Relaxed structures: AuAsS4

In AuAsS4, one S atom in 24 (site 1 of 4) was replaced by P, Sb or Bi. All runs used one cell of 36 atoms, in which the atoms and the lattice relaxed.

AuAsS4 (P-1), relaxed in rVV10:
{"group": "P-1", "cell": {"a": 5.779, "b": 7.105, "c": 7.93, "alpha": 100.71, "beta": 94.78, "gamma": 97.71}, "sites": [["As", "2i", 0.1966, 0.2744, 0.7418], ["Au", "1a", 0, 0, 0], ["Au", "1h", 0.5, 0.5, 0.5], ["S", "2i", 0.1317, 0.7479, 0.1324], ["S", "2i", 0.1653, 0.2493, 0.4576], ["S", "2i", 0.3315, 0.0289, 0.8372], ["S", "2i", 0.4397, 0.5558, 0.7999]]}

AuAsS4 (P-1), relaxed in r2SCAN+rVV10:
{"group": "P-1", "cell": {"a": 5.783, "b": 7.137, "c": 8.008, "alpha": 103.14, "beta": 90.26, "gamma": 99.63}, "sites": [["As", "2i", 0.2217, 0.261, 0.7482], ["Au", "1a", 0, 0, 0], ["Au", "1h", 0.5, 0.5, 0.5], ["S", "2i", 0.1036, 0.7491, 0.1175], ["S", "2i", 0.1908, 0.2322, 0.472], ["S", "2i", 0.3341, 0.0185, 0.8318], ["S", "2i", 0.4683, 0.5383, 0.7987]]}

AuAsS4 (P-1), relaxed in HSE06+D3(BJ):
{"group": "P-1", "cell": {"a": 5.667, "b": 6.952, "c": 7.89, "alpha": 102.88, "beta": 91.23, "gamma": 98.26}, "sites": [["As", "2i", 0.2125, 0.2647, 0.746], ["Au", "1a", 0, 0, 0], ["Au", "1h", 0.5, 0.5, 0.5], ["S", "2i", 0.1153, 0.7462, 0.1205], ["S", "2i", 0.1786, 0.2396, 0.468], ["S", "2i", 0.3315, 0.0149, 0.8273], ["S", "2i", 0.46, 0.5437, 0.8002]]}

P substituting for S (site 1 of 4) in AuAsS4 (P-1), 1 in 24, relaxed in r2SCAN+D3(BJ):
36
Lattice="6.8164 6.6352 -0.2915 5.5176 -1.7556 -8.255 -4.6688 5.5689 -7.2756" pbc="T T T"
P 2.724 5.662 -15.224
S 4.773 7.893 -13.964
As 5.702 5.946 -13.732
S 1.674 2.873 -12.079
Au 4.229 7.766 -11.665
S 5.762 5.951 -11.564
S -0.352 6.078 -11.258
As 7.394 2.843 -10.084
As 1.832 3.089 -9.902
As 2.874 9.808 -9.723
S 2.855 1.174 -9.614
S 8.479 4.577 -9.382
S 3.891 7.908 -9.341
S 2.857 4.871 -9.23
S -2.737 4.964 -9.156
S 5.648 3.056 -8.811
S -0.016 3.423 -8.829
S 1.2 10.382 -8.494
Au 6.663 5.032 -7.921
Au 0.903 5.363 -7.808
S 4.214 -0.912 -7.056
S 7.696 6.971 -7.066
S 1.912 7.135 -6.593
S 4.839 5.575 -6.529
S 3.473 2.467 -6.293
S -1.265 6.099 -6.326
S 4.865 9.322 -6.311
As 5.084 0.888 -6.052
As 5.877 7.415 -5.957
S 7.222 3.833 -4.57
Au 3.027 2.44 -3.995
S 1.694 4.417 -3.972
S 6.025 7.678 -3.8
Au -2.323 2.83 -3.685
S 2.955 2.611 -1.555
Au 0.356 0.16 -0.311

P substituting for S (site 1 of 4) in AuAsS4 (P-1), 1 in 24, relaxed in rVV10:
36
Lattice="6.7362 6.6272 -0.292 5.5605 -1.8684 -8.3621 -4.6196 5.5703 -7.2369" pbc="T T T"
P 2.803 5.515 -15.258
S 4.883 7.822 -14.03
As 5.852 5.847 -13.781
S 1.678 2.787 -12.198
Au 4.324 7.683 -11.688
S 5.966 5.9 -11.575
S -0.397 6.019 -11.282
As 7.37 2.73 -10.181
As 1.833 3.008 -9.98
S 2.876 1.053 -9.672
As 2.814 9.702 -9.728
S 8.521 4.469 -9.436
S 2.871 4.847 -9.319
S 3.948 7.81 -9.323
S -2.725 4.924 -9.151
S -0.056 3.397 -8.891
S 5.6 2.954 -8.846
Au 6.681 4.946 -7.94
Au 0.921 5.343 -7.836
S 4.175 -1.02 -7.124
S 7.747 6.932 -7.096
S 2.026 7.101 -6.597
S 4.839 5.49 -6.497
S 3.487 2.487 -6.419
S -1.209 6.043 -6.252
S 4.856 9.338 -6.34
As 5.088 0.835 -6.115
As 5.894 7.396 -5.959
S 7.157 3.691 -4.659
Au 2.954 2.442 -4.078
S 1.62 4.461 -4.009
S 6.03 7.691 -3.762
Au -2.304 2.845 -3.677
S 2.92 2.564 -1.558
S 5.696 4.722 -1.272
Au 0.289 0.111 -0.306

P substituting for S (site 1 of 4) in AuAsS4 (P-1), 1 in 24, relaxed in r2SCAN+rVV10:
36
Lattice="6.8158 6.6434 -0.312 5.5332 -1.749 -8.2583 -4.6407 5.5706 -7.2557" pbc="T T T"
P 2.765 5.672 -15.21
S 4.811 7.908 -13.963
As 5.747 5.962 -13.728
S 1.7 2.88 -12.076
Au 4.266 7.776 -11.663
S 5.812 5.971 -11.558
S -0.325 6.083 -11.245
As 7.411 2.85 -10.093
As 1.856 3.092 -9.896
As 2.903 9.813 -9.72
S 2.881 1.175 -9.608
S 8.501 4.583 -9.388
S 3.922 7.911 -9.338
S 2.88 4.878 -9.223
S -2.706 4.963 -9.131
S 5.664 3.064 -8.814
S 0.006 3.428 -8.82
S 1.225 10.387 -8.492
Au 6.684 5.041 -7.928
Au 0.925 5.371 -7.802
S 4.223 -0.903 -7.063
S 7.72 6.983 -7.079
S 1.94 7.147 -6.595
S 4.858 5.589 -6.539
S 3.487 2.482 -6.302
S -1.235 6.099 -6.311
S 4.888 9.34 -6.324
As 5.096 0.898 -6.055
As 5.9 7.431 -5.969
S 7.224 3.836 -4.59
Au 3.027 2.444 -4.005
S 1.694 4.422 -3.981
S 6.048 7.694 -3.81
Au -2.307 2.834 -3.677
S 2.954 2.607 -1.563
Au 0.353 0.159 -0.313

P substituting for S (site 1 of 4) in AuAsS4 (P-1), 1 in 24, relaxed in HSE06+D3(BJ):
36
Lattice="6.63 6.4984 -0.2974 5.4584 -1.8013 -8.1422 -4.5603 5.4884 -7.0891" pbc="T T T"
P 2.688 5.541 -14.919
S 4.731 7.732 -13.723
As 5.657 5.793 -13.488
S 1.625 2.702 -11.901
Au 4.191 7.597 -11.44
S 5.754 5.831 -11.332
S -0.344 5.938 -10.984
As 7.257 2.729 -9.948
As 1.813 2.961 -9.744
As 2.799 9.587 -9.507
S 2.838 1.064 -9.434
S 8.34 4.454 -9.266
S 2.836 4.756 -9.153
S 3.828 7.709 -9.132
S -2.645 4.873 -8.899
S 5.537 2.919 -8.667
S 0.003 3.292 -8.633
S 1.109 10.155 -8.308
Au 6.543 4.888 -7.796
Au 0.935 5.229 -7.648
S 7.577 6.804 -6.952
S 4.124 -0.966 -6.927
S 1.912 7.021 -6.463
S 4.735 5.429 -6.407
S 3.411 2.394 -6.184
S 4.771 9.156 -6.209
S -1.265 6.026 -6.112
As 5.012 0.82 -5.944
As 5.77 7.26 -5.853
S 7.055 3.703 -4.53
Au 2.938 2.365 -3.921
S 1.586 4.323 -3.932
S 5.922 7.524 -3.71
Au -2.266 2.769 -3.599
S 2.883 2.575 -1.511
Au 0.307 0.135 -0.294

Sb substituting for S (site 1 of 4) in AuAsS4 (P-1), 1 in 24, relaxed in r2SCAN+D3(BJ):
36
Lattice="7.0341 6.6802 -0.035 5.3927 -1.7723 -8.2704 -4.8221 5.3356 -7.4055" pbc="T T T"
Sb 2.137 5.607 -14.846
S 4.716 7.606 -13.994
S 1.535 2.863 -12.139
Au 4.41 7.684 -11.652
S 5.817 5.778 -11.581
S -0.57 5.81 -11.372
As 7.409 2.766 -10.032
As 1.761 3.063 -9.965
S 2.791 1.149 -9.721
As 3.052 9.741 -9.619
S 8.44 4.531 -9.318
S 2.784 4.841 -9.262
S 4.163 7.868 -9.315
S -2.927 4.882 -9.008
S -0.058 3.356 -8.823
S 5.708 2.863 -8.62
S 1.217 10.062 -8.557
Au 6.655 4.909 -7.802
Au 0.939 5.23 -7.764
S 10.72 5.509 -7.098
S 7.618 6.912 -7.034
S 2.034 6.988 -6.604
S 4.852 5.407 -6.37
S 3.144 2.377 -6.321
S -0.947 5.72 -6.276
S 4.78 9.177 -6.179
As 4.518 0.642 -6.136
As 5.837 7.292 -5.843
As 0.255 7.412 -5.477
S 7.748 4.159 -4.38
Au 3.006 2.46 -3.958
S 1.676 4.424 -3.892
Au -2.412 2.76 -3.795
S 6.097 7.603 -3.704
S 3.047 2.605 -1.549
Au 0.096 0.089 -0.186

Sb substituting for S (site 1 of 4) in AuAsS4 (P-1), 1 in 24, relaxed in rVV10:
36
Lattice="6.9468 6.6171 -0.0599 5.4757 -1.8831 -8.3925 -4.7912 5.3435 -7.3764" pbc="T T T"
Sb 2.354 5.42 -14.942
S 4.833 7.526 -14.08
S 1.558 2.794 -12.309
Au 4.478 7.549 -11.697
S 6.074 5.73 -11.626
S -0.765 5.655 -11.406
As 7.386 2.639 -10.164
As 1.764 3.001 -10.081
S 2.826 1.057 -9.811
As 2.939 9.56 -9.652
S 8.51 4.378 -9.373
S 2.777 4.863 -9.427
S 4.188 7.711 -9.316
S -2.927 4.814 -9.038
S -0.08 3.303 -8.89
S 5.65 2.754 -8.706
Au 6.692 4.783 -7.831
Au 0.96 5.213 -7.827
S 10.658 5.389 -7.258
S 7.714 6.81 -7.05
S 2.146 6.961 -6.635
S 3.244 2.393 -6.458
S 4.871 5.294 -6.353
S 4.808 9.161 -6.253
As 4.602 0.583 -6.171
S -0.887 5.665 -6.203
As 5.887 7.237 -5.858
As 0.374 7.434 -5.434
S 7.574 3.882 -4.472
Au 2.896 2.406 -4.05
S 1.63 4.45 -3.956
Au -2.386 2.805 -3.804
S 6.123 7.609 -3.68
S 2.96 2.531 -1.548
S 5.85 4.581 -1.22
Au 0.057 0.046 -0.2

Sb substituting for S (site 1 of 4) in AuAsS4 (P-1), 1 in 24, relaxed in r2SCAN+rVV10:
36
Lattice="7.0391 6.6869 -0.0433 5.4048 -1.7723 -8.2675 -4.8066 5.3304 -7.3846" pbc="T T T"
Sb 2.161 5.606 -14.82
S 4.746 7.606 -13.979
S 1.553 2.867 -12.132
S 5.846 5.778 -11.561
Au 4.439 7.684 -11.637
S -0.559 5.798 -11.351
As 7.427 2.762 -10.024
As 1.778 3.062 -9.954
S 2.807 1.145 -9.711
As 3.078 9.742 -9.604
S 8.463 4.526 -9.308
S 4.189 7.866 -9.298
S 2.803 4.842 -9.248
S -2.907 4.88 -8.984
S -0.042 3.355 -8.809
S 5.724 2.858 -8.607
S 1.239 10.062 -8.544
Au 6.674 4.909 -7.795
Au 0.957 5.228 -7.75
S 10.729 5.517 -7.111
S 7.637 6.916 -7.036
S 2.054 6.987 -6.592
S 4.865 5.413 -6.371
S 3.149 2.384 -6.322
S -0.927 5.712 -6.26
S 4.796 9.189 -6.183
As 4.522 0.644 -6.136
As 5.853 7.3 -5.846
As 0.272 7.41 -5.463
S 7.762 4.166 -4.389
Au 3.006 2.457 -3.957
S 1.677 4.422 -3.889
Au -2.403 2.762 -3.79
S 6.114 7.613 -3.705
S 3.05 2.597 -1.545
Au 0.094 0.093 -0.189

Bi substituting for S (site 1 of 4) in AuAsS4 (P-1), 1 in 24, relaxed in r2SCAN+D3(BJ):
36
Lattice="7.1296 6.6916 0.0805 5.3592 -1.8011 -8.271 -4.8861 5.2205 -7.4243" pbc="T T T"
Bi 2.079 5.447 -14.769
S 4.613 7.417 -13.955
S 1.49 2.851 -12.164
Au 4.419 7.584 -11.6
S 5.839 5.687 -11.525
S -0.752 5.578 -11.361
As 7.482 2.727 -9.96
As 1.739 3.037 -9.983
S 2.779 1.129 -9.763
As 3.078 9.661 -9.554
S 2.758 4.82 -9.281
S 4.247 7.818 -9.258
S 8.486 4.502 -9.238
S -3.027 4.796 -9.022
S -0.062 3.293 -8.804
S 5.783 2.776 -8.534
S 1.221 9.926 -8.523
Au 6.688 4.859 -7.728
Au 0.945 5.155 -7.733
S 10.728 5.463 -6.994
S 7.624 6.875 -6.963
S 2.048 6.91 -6.563
S 3.025 2.298 -6.255
S 4.864 5.352 -6.317
S -0.89 5.561 -6.164
As 4.411 0.566 -6.102
S 4.76 9.12 -6.113
As 5.834 7.241 -5.779
As 0.277 7.293 -5.412
S 7.844 4.194 -4.299
Au 2.989 2.403 -3.895
Au -2.461 2.737 -3.842
S 1.742 4.418 -3.809
S 6.103 7.561 -3.643
S 3.168 2.599 -1.497
Au 0.045 0.065 -0.188

Bi substituting for S (site 1 of 4) in AuAsS4 (P-1), 1 in 24, relaxed in rVV10:
36
Lattice="7.037 6.611 0.0628 5.4359 -1.912 -8.3912 -4.8718 5.2293 -7.4095" pbc="T T T"
Bi 2.231 5.248 -14.825
S 4.713 7.33 -14.053
S 1.505 2.782 -12.341
Au 4.47 7.442 -11.655
S 6.086 5.644 -11.588
S -0.925 5.447 -11.413
As 7.429 2.574 -10.089
As 1.729 2.975 -10.101
S 2.802 1.036 -9.854
As 2.939 9.464 -9.591
S 2.745 4.836 -9.443
S 8.531 4.326 -9.294
S 4.245 7.647 -9.269
S -3.054 4.729 -9.046
S -0.097 3.242 -8.871
S 5.693 2.667 -8.625
Au 6.704 4.718 -7.759
Au 0.963 5.135 -7.798
S 10.629 5.313 -7.141
S 7.713 6.75 -6.983
S 2.158 6.883 -6.603
S 3.136 2.326 -6.404
S 4.873 5.23 -6.294
As 4.469 0.497 -6.154
S 4.79 9.095 -6.191
S -0.821 5.499 -6.109
As 5.883 7.175 -5.793
As 0.385 7.31 -5.386
S 7.661 3.904 -4.38
Au 2.886 2.35 -3.987
Au -2.429 2.789 -3.858
S 1.67 4.421 -3.873
S 6.14 7.562 -3.62
S 3.041 2.498 -1.499
S 5.904 4.538 -1.166
Au 7.023 6.625 -0.129

Bi substituting for S (site 1 of 4) in AuAsS4 (P-1), 1 in 24, relaxed in r2SCAN+rVV10:
36
Lattice="7.1367 6.6974 0.0758 5.3702 -1.803 -8.2661 -4.8747 5.2126 -7.403" pbc="T T T"
Bi 2.1 5.436 -14.737
S 4.636 7.411 -13.937
S 1.507 2.854 -12.156
Au 4.442 7.579 -11.58
S 5.862 5.68 -11.501
S -0.744 5.563 -11.339
As 1.755 3.037 -9.971
As 7.5 2.72 -9.947
S 2.793 1.125 -9.752
As 3.1 9.658 -9.535
S 2.773 4.822 -9.265
S 8.51 4.492 -9.221
S 4.271 7.813 -9.237
S -3.013 4.792 -8.998
S -0.047 3.289 -8.788
S 5.798 2.77 -8.519
S 1.24 9.924 -8.506
Au 6.706 4.855 -7.716
Au 0.96 5.152 -7.718
S 10.738 5.469 -7
S 7.642 6.875 -6.961
S 2.065 6.907 -6.548
S 3.031 2.303 -6.253
S 4.876 5.354 -6.313
As 4.415 0.567 -6.101
S -0.872 5.549 -6.146
S 4.775 9.128 -6.116
As 5.849 7.246 -5.778
As 0.29 7.287 -5.395
S 7.858 4.199 -4.303
Au 2.991 2.398 -3.891
Au -2.454 2.74 -3.839
S 1.748 4.417 -3.803
S 6.119 7.569 -3.64
S 3.17 2.589 -1.49
Au 0.043 0.068 -0.19

Bi substituting for S (site 1 of 4) in AuAsS4 (P-1), 1 in 24, relaxed in HSE06+D3(BJ):
36
Lattice="6.9232 6.4928 0.0994 5.2989 -1.8738 -8.1264 -4.8291 5.1319 -7.2279" pbc="T T T"
Bi 2.042 5.148 -14.332
S 4.525 7.165 -13.661
S 1.433 2.711 -11.958
Au 4.332 7.33 -11.324
S 5.799 5.487 -11.245
S -0.83 5.409 -11.053
As 7.259 2.527 -9.759
As 1.686 2.911 -9.788
S 2.739 1.029 -9.55
As 2.916 9.358 -9.31
S 2.681 4.719 -9.154
S 8.303 4.269 -9.034
S 4.125 7.557 -9
S -3.012 4.685 -8.777
S -0.09 3.162 -8.592
S 5.575 2.621 -8.354
Au 0.921 5.032 -7.572
Au 6.521 4.642 -7.535
S 10.418 5.175 -6.825
S 7.48 6.634 -6.797
S 2.026 6.785 -6.434
S 3.032 2.229 -6.192
S 4.742 5.133 -6.094
As 4.329 0.46 -5.969
S -0.857 5.404 -5.981
S 4.644 8.892 -5.992
As 5.708 7.028 -5.619
As 0.28 7.149 -5.26
S 7.65 3.964 -4.237
Au 2.882 2.323 -3.834
Au -2.414 2.716 -3.759
S 1.606 4.307 -3.747
S 5.985 7.398 -3.505
S 2.975 2.481 -1.43
S 5.863 4.496 -1.116
Au 6.918 6.491 -0.058
